Ba2TlInSb2 (Cm)

This crystal was derived from BaTlSb (P63mc) by replacing 50% of the Tl by In in an ordered pattern.

Our DFT code relaxed the cell in PBEsol, with our DFT code's soft PAW datasets, plane waves to 420 eV, Gaussian smearing of 0.02 eV. That geometry also served for the hybrid HSE06 (our DFT code) and the hybrid HISS+SOC (our DFT code). A copy was also relaxed with the machine-learned potential PET-OMat-S+D3(BJ).

Computing times, on virtual CPUs of a shared AMD EPYC server
Method | k-points | One run
PBEsol (our DFT code) | 5×5×5 | 2.6 min on 1 CPU
r2SCAN (our DFT code) | 5×5×5 | 72 s on 2 CPUs
HSE06 (our DFT code) | 3×3×3 | 2 min on 2 CPUs
HISS+SOC (our DFT code) | 3×3×3 | 5 min on 8 CPUs
PET-OMat-S+D3(BJ) | n/a | under 1 s on 1 CPU
One run is the wall time to compute the 12-atom cell from scratch, at fixed geometry with those k-points, plus any analysis of its bands, orbitals and charges, which differs between methods.

HISS is a doubly range-separated hybrid on PBE, with exact exchange only at middle range.

Monoclinic, Cm (No. 8), with a = 23.896 Å, b = 4.766 Å, c = 8.246 Å, β = 110.2°
Sb 2a (0.1620, 0, 0.492), 2a (0.6632, 0, 0.999), 2a (0.9136, 0, 0.583), 2a (0.4116, 0, 0.076)
Ba 2a (0.0004, 0, 0.331), 2a (0.5024, 0, 0.839), 2a (0.7515, 0, 0.422), 2a (0.2513, 0, 0.914)
In 2a (0.1066, 0, 0.107), 2a (0.8563, 0, 0.854)
Tl 2a (0.6020, 0, 0.602), 2a (0.3523, 0, 0.355)

Property | Method and value
Band gap (eV) | PBEsol gives 0.46, HSE06 gives 0.72, HISS+SOC gives 0.65
Formation energy (eV/atom) | PBEsol gives −0.684, PET-OMat-S+D3(BJ) gives −0.644
Volume per atom (Å³) | PBEsol gives 36.73, PET-OMat-S+D3(BJ) gives 37.68
Bulk modulus (GPa) | PBEsol gives 32, PET-OMat-S+D3(BJ) gives 29
Harmonic-mean hole mass (m_e) | PBEsol gives 0.35
Shear modulus (GPa) | PBEsol gives 18, PET-OMat-S+D3(BJ) gives 16

In PBEsol the gap is indirect. AK13 in the program VASP disagrees on the harmonic-mean hole mass, giving 1.02 m_e.

At 0 K, PBEsol finds no imaginary vibration at the zone centre.